Relaxed structures: Sc2Te3

Films of Sc2Te3 with (010) faces were cut to different thicknesses. Each has the bulk's composition, and bare surfaces. The in-plane lattice was held at the bulk's, and all atoms relaxed.

Sc2Te3 (Immm), relaxed in HSE06:
{"group": "Immm", "cell": {"a": 4.092, "b": 5.837, "c": 12.795}, "sites": [["Sc", "4j", 0, 0.5, 0.3382], ["Te", "2a", 0, 0, 0], ["Te", "4i", 0, 0, 0.3223]]}

The (010) surface of Sc2Te3 (Immm), 8.7 Å film, relaxed in HSE06:
15
Lattice="4.0918 0 0 0 12.7956 0 0 0 18.7697" pbc="T T F"
Te 0 6.398 5.89
Te 0 2.401 6.447
Te 0 10.395 6.447
Sc 2.046 4.35 6.607
Sc 2.046 8.445 6.607
Te 2.046 0 9.385
Sc 0 2.119 9.385
Te 2.046 4.274 9.385
Te 2.046 8.521 9.385
Sc 0 10.676 9.385
Sc 2.046 4.35 12.163
Sc 2.046 8.445 12.163
Te 0 2.401 12.323
Te 0 10.395 12.323
Te 0 6.398 12.88

The (010) surface of Sc2Te3 (Immm), 8.7 Å film, relaxed in PBEsol:
15
Lattice="4.0291 0 0 0 12.4059 0 0 0 18.7697" pbc="T T F"
Te 0 6.203 5.9
Te 0 2.234 6.486
Te 0 10.172 6.486
Sc 2.015 4.191 6.63
Sc 2.015 8.215 6.63
Te 2.015 0 9.385
Sc 0 2.079 9.385
Te 2.015 4.239 9.385
Te 2.015 8.167 9.385
Sc 0 10.327 9.385
Sc 2.015 4.191 12.139
Sc 2.015 8.215 12.139
Te 0 2.234 12.284
Te 0 10.172 12.284
Te 0 6.203 12.87

The (010) surface of Sc2Te3 (Immm), 8.7 Å film, relaxed in r2SCAN:
15
Lattice="4.1099 0 0 0 12.7703 0 0 0 18.7697" pbc="T T F"
Te 0 6.385 5.903
Te 0 2.381 6.443
Te 0 10.389 6.443
Sc 2.055 4.335 6.604
Sc 2.055 8.435 6.604
Te 2.055 0 9.385
Sc 0 2.114 9.385
Te 2.055 4.277 9.385
Te 2.055 8.494 9.385
Sc 0 10.656 9.385
Sc 2.055 4.335 12.166
Sc 2.055 8.435 12.166
Te 0 2.381 12.327
Te 0 10.389 12.327
Te 0 6.385 12.867

The (010) surface of Sc2Te3 (Immm), 11.5 Å film, relaxed in HSE06:
20
Lattice="4.0918 0 0 0 12.7956 0 0 0 21.6546" pbc="T T F"
Te 0 6.398 6.014
Te 0 2.442 6.319
Te 0 10.354 6.319
Sc 2.046 4.373 6.718
Sc 2.046 8.423 6.718
Te 2.046 0 9.2
Sc 0 2.086 9.165
Sc 0 10.709 9.165
Te 2.046 4.166 9.493
Te 2.046 8.629 9.493
Te 0 2.231 12.162
Te 0 10.564 12.162
Sc 2.046 4.311 12.489
Te 0 6.398 12.455
Sc 2.046 8.484 12.489
Sc 0 2.025 14.937
Sc 0 10.77 14.937
Te 2.046 3.956 15.335
Te 2.046 8.839 15.335
Te 2.046 0 15.64

The (010) surface of Sc2Te3 (Immm), 11.5 Å film, relaxed in PBEsol:
20
Lattice="4.0291 0 0 0 12.4059 0 0 0 21.6546" pbc="T T F"
Te 0 6.203 6.011
Te 0 2.273 6.377
Te 0 10.133 6.377
Sc 2.015 4.214 6.746
Sc 2.015 8.192 6.746
Te 2.015 0 9.222
Sc 0 2.055 9.208
Sc 0 10.351 9.208
Te 2.015 4.144 9.507
Te 2.015 8.262 9.507
Te 0 2.059 12.147
Te 0 10.347 12.147
Sc 2.015 4.148 12.447
Te 0 6.203 12.432
Sc 2.015 8.258 12.447
Sc 0 1.989 14.909
Sc 0 10.417 14.909
Te 2.015 3.93 15.278
Te 2.015 8.476 15.278
Te 2.015 0 15.643

The (010) surface of Sc2Te3 (Immm), 11.5 Å film, relaxed in r2SCAN:
20
Lattice="4.1099 0 0 0 12.7703 0 0 0 21.6546" pbc="T T F"
Te 0 6.385 6.017
Te 0 2.42 6.316
Te 0 10.351 6.316
Sc 2.055 4.357 6.703
Sc 2.055 8.413 6.703
Te 2.055 0 9.201
Sc 0 2.085 9.167
Sc 0 10.685 9.167
Te 2.055 4.174 9.482
Te 2.055 8.596 9.482
Te 0 2.211 12.173
Te 0 10.559 12.173
Sc 2.055 4.3 12.487
Te 0 6.385 12.454
Sc 2.055 8.47 12.487
Sc 0 2.028 14.951
Sc 0 10.742 14.951
Te 2.055 3.965 15.338
Te 2.055 8.805 15.338
Te 2.055 0 15.638

The (010) surface of Sc2Te3 (Immm), 14.4 Å film, relaxed in HSE06:
25
Lattice="4.0918 0 0 0 12.7956 0 0 0 24.5394" pbc="T T F"
Te 0 6.398 5.933
Te 0 2.403 6.349
Te 0 10.392 6.349
Sc 2.046 4.348 6.62
Sc 2.046 8.448 6.62
Sc 0 2.085 9.243
Sc 0 10.711 9.243
Te 2.046 0 9.259
Te 2.046 4.177 9.393
Te 2.046 8.618 9.393
Te 0 2.277 12.27
Sc 2.046 4.32 12.27
Te 0 6.398 12.27
Sc 2.046 8.476 12.27
Te 0 10.519 12.27
Te 2.046 4.177 15.146
Te 2.046 8.618 15.146
Te 2.046 0 15.28
Sc 0 2.085 15.296
Sc 0 10.711 15.296
Sc 2.046 4.348 17.919
Sc 2.046 8.448 17.919
Te 0 2.403 18.191
Te 0 10.392 18.191
Te 0 6.398 18.607

The (010) surface of Sc2Te3 (Immm), 14.4 Å film, relaxed in PBEsol:
25
Lattice="4.0291 0 0 0 12.4059 0 0 0 24.5394" pbc="T T F"
Te 0 6.203 5.952
Te 0 2.235 6.431
Te 0 10.171 6.431
Sc 2.015 4.19 6.668
Sc 2.015 8.216 6.668
Te 2.015 0 9.301
Sc 0 2.058 9.299
Sc 0 10.348 9.299
Te 2.015 4.162 9.423
Te 2.015 8.244 9.423
Te 0 2.097 12.27
Sc 2.015 4.144 12.27
Te 0 6.203 12.27
Sc 2.015 8.262 12.27
Te 0 10.309 12.27
Te 2.015 4.162 15.116
Te 2.015 8.244 15.116
Te 2.015 0 15.239
Sc 0 2.058 15.241
Sc 0 10.348 15.241
Sc 2.015 4.19 17.871
Sc 2.015 8.216 17.871
Te 0 2.235 18.108
Te 0 10.171 18.108
Te 0 6.203 18.587

The (010) surface of Sc2Te3 (Immm), 14.4 Å film, relaxed in r2SCAN:
25
Lattice="4.1099 0 0 0 12.7703 0 0 0 24.5394" pbc="T T F"
Te 0 6.385 5.938
Te 0 2.383 6.341
Te 0 10.387 6.341
Sc 2.055 4.333 6.608
Sc 2.055 8.437 6.608
Sc 0 2.084 9.239
Sc 0 10.687 9.239
Te 2.055 0 9.261
Te 2.055 4.185 9.383
Te 2.055 8.585 9.383
Te 0 2.256 12.27
Sc 2.055 4.304 12.27
Te 0 6.385 12.27
Sc 2.055 8.466 12.27
Te 0 10.514 12.27
Te 2.055 4.185 15.156
Te 2.055 8.585 15.156
Te 2.055 0 15.279
Sc 0 2.084 15.301
Sc 0 10.687 15.301
Sc 2.055 4.333 17.932
Sc 2.055 8.437 17.932
Te 0 2.383 18.199
Te 0 10.387 18.199
Te 0 6.385 18.601

The (010) surface of Sc2Te3 (Immm), 17.3 Å film, relaxed in HSE06:
30
Lattice="4.0918 0 0 0 12.7956 0 0 0 27.4243" pbc="T T F"
Te 0 6.398 5.946
Te 0 2.422 6.31
Te 0 10.373 6.31
Sc 2.046 4.362 6.646
Sc 2.046 8.433 6.646
Te 2.046 0 9.224
Sc 0 2.09 9.177
Sc 0 10.705 9.177
Te 2.046 4.178 9.419
Te 2.046 8.617 9.419
Te 0 2.285 12.185
Te 0 10.511 12.185
Te 0 6.398 12.315
Sc 2.046 4.331 12.357
Sc 2.046 8.465 12.357
Te 2.046 0 15.109
Sc 0 2.067 15.067
Sc 0 10.729 15.067
Te 2.046 4.113 15.239
Te 2.046 8.682 15.239
Te 0 2.219 18.005
Te 0 10.576 18.005
Sc 2.046 4.308 18.247
Te 0 6.398 18.2
Sc 2.046 8.488 18.247
Sc 0 2.036 20.778
Sc 0 10.76 20.778
Te 2.046 3.976 21.114
Te 2.046 8.82 21.114
Te 2.046 0 21.479

The (010) surface of Sc2Te3 (Immm), 17.3 Å film, relaxed in PBEsol:
30
Lattice="4.0291 0 0 0 12.4059 0 0 0 27.4243" pbc="T T F"
Te 0 6.203 5.979
Te 0 2.255 6.404
Te 0 10.151 6.404
Sc 2.015 4.204 6.71
Sc 2.015 8.202 6.71
Sc 0 2.061 9.249
Sc 0 10.345 9.249
Te 2.015 0 9.276
Te 2.015 4.16 9.468
Te 2.015 8.246 9.468
Te 0 2.103 12.2
Te 0 10.303 12.2
Te 0 6.203 12.33
Sc 2.015 4.154 12.362
Sc 2.015 8.252 12.362
Te 2.015 0 15.094
Sc 0 2.049 15.062
Sc 0 10.357 15.062
Te 2.015 4.1 15.225
Te 2.015 8.306 15.225
Te 0 2.043 17.956
Te 0 10.363 17.956
Te 0 6.203 18.149
Sc 2.015 4.142 18.175
Sc 2.015 8.264 18.175
Sc 0 1.999 20.714
Sc 0 10.407 20.714
Te 2.015 3.948 21.02
Te 2.015 8.458 21.02
Te 2.015 0 21.445

The (010) surface of Sc2Te3 (Immm), 17.3 Å film, relaxed in r2SCAN:
30
Lattice="4.1099 0 0 0 12.7703 0 0 0 27.4243" pbc="T T F"
Te 0 6.385 5.943
Te 0 2.401 6.3
Te 0 10.369 6.3
Sc 2.055 4.347 6.627
Sc 2.055 8.423 6.627
Te 2.055 0 9.217
Sc 0 2.089 9.17
Sc 0 10.681 9.17
Te 2.055 4.186 9.403
Te 2.055 8.584 9.403
Te 0 2.263 12.185
Te 0 10.507 12.185
Sc 2.055 4.315 12.349
Te 0 6.385 12.314
Sc 2.055 8.455 12.349
Te 2.055 0 15.111
Sc 0 2.07 15.075
Sc 0 10.7 15.075
Te 2.055 4.122 15.239
Te 2.055 8.648 15.239
Te 0 2.199 18.021
Te 0 10.571 18.021
Te 0 6.385 18.208
Sc 2.055 4.296 18.254
Sc 2.055 8.474 18.254
Sc 0 2.038 20.798
Sc 0 10.732 20.798
Te 2.055 3.984 21.125
Te 2.055 8.786 21.125
Te 2.055 0 21.482
